Relaxed structures: PbSn3O4

In a sheet of PbSn3O4, every Pb atom was replaced by Ca, Ge or Ba. Each began in the structure of PbSn3O4, and the atoms and the in-plane lattice relaxed within its symmetry.

A sheet of CaSn3O4, relaxed in PBEsol (Quantum ESPRESSO):
8
Lattice="0 -7.089 0 4.2169 0 0 0 0 15.3629" pbc="T T F"
Sn 2.108 -5.348 6.558
Sn 2.108 -1.741 6.558
O 0 -5.457 7.456
O 0 -1.632 7.456
O 2.108 -3.544 7.855
O 2.108 0 7.917
Ca 0 -3.544 8.561
Sn 0 0 8.768
